Computed properties of Cu2ScAlO4 (R-3m)

Cu2ScAlO4 was modelled from CuAlO2 (R-3m) by making a 1 + 1 superlattice of Al and Sc (0001) planes.

We optimised the atoms and lattice with plane-wave r2SCAN in VASP, keeping the symmetry. We then ran the hybrid HSE06 (VASP) on the result. For comparison we relaxed it with PBEsol (VASP) and the machine-learned potential MACE-MPA-0+D3(BJ).

Computing times, on virtual CPUs of a shared Intel Xeon server
Method | k-points | One run
r2SCAN (VASP) | 9×9×9 | 4.9 min on 2 CPUs
PBEsol (VASP) | 9×9×9 | 1.9 min on 1 CPU
MS2 (VASP) | 9×9×9 | 3.2 min on 6 CPUs
TASK (VASP) | 9×9×9 | 11 min on 1 CPU
HSE06 (VASP) | 5×5×5 | 13 min on 16 CPUs
DSH (VASP) | 5×5×5 | 14 min on 16 CPUs
MACE-MPA-0+D3(BJ) | n/a | under 1 s on 1 CPU
One run is the wall time to compute the 8-atom cell from scratch, at fixed geometry with those k-points, plus any analysis of its bands, orbitals and charges, which differs between methods. One run of DSH (VASP) leaves out the run for its permittivity.

Optical values are for the mean permittivity over polarisations, from direct transitions, broadened by 0.1 eV or more, and lack excitons, local fields and phonons. They have a k-mesh of their own (14×14×14), which can leave them a few per cent off. For HSE06 they come from the transitions of r2SCAN, all moved by the difference between the direct gaps, which can jump by a few tenths of an eV where that gap changes its k-point or its bands. The onset of absorption is not the band gap. In tests on known crystals, it was typically 23% too low in PBEsol and 8% too low in r2SCAN, but 9% too high with the hybrid HSE06. In tests on transparent crystals, the index at 589 nm was typically 11% too high in PBEsol and 6% too high in r2SCAN, and 3 or 4% off with the hybrid HSE06.

The crystal is trigonal (R-3m). Its primitive cell in extended XYZ format, in Å:
8
Lattice="1.5155 -2.625 0 -3.031 0 0 1.5155 0.875 -11.4246" pbc="T T T"
O 0 -1.75 -9.673
O -1.516 -0.875 -3.77
O 1.516 -0.875 -7.464
O 0 0 -1.943
Sc 0 0 -8.568
Al 0 -1.75 -2.856
Cu 0 0 -0.085
Cu -1.516 -0.875 -5.628

Sc has 6 O at 2.07 Å; Al has 6 O at 1.97 Å.

Property | r2SCAN | HSE06 | PBEsol | MACE-MPA-0+D3(BJ)
Band gap (eV) | 2.21 | 3.38 | 1.90 | n/a
Formation energy (eV/atom) | −2.398 | n/a | −2.230 | −2.302
Volume per atom (Å³) | 11.36 | n/a | 11.28 | 11.43
Onset of strong absorption (10 per μm), in eV | 2.58 | 3.68 | 2.28 | n/a
Reflectance at 589 nm (%) | 19.4 | 14.6 | 25.7 | n/a
Refractive index at 589 nm | 2.58 | 2.24 | 3.05 | n/a

In r2SCAN the gap is indirect; the valence edge is mainly Cu d. The hybrid DSH in the program VASP disagrees on the onset of strong absorption (10 per μm), giving 4.77 eV.

At 0 K, PBEsol finds no imaginary vibration at the zone centre.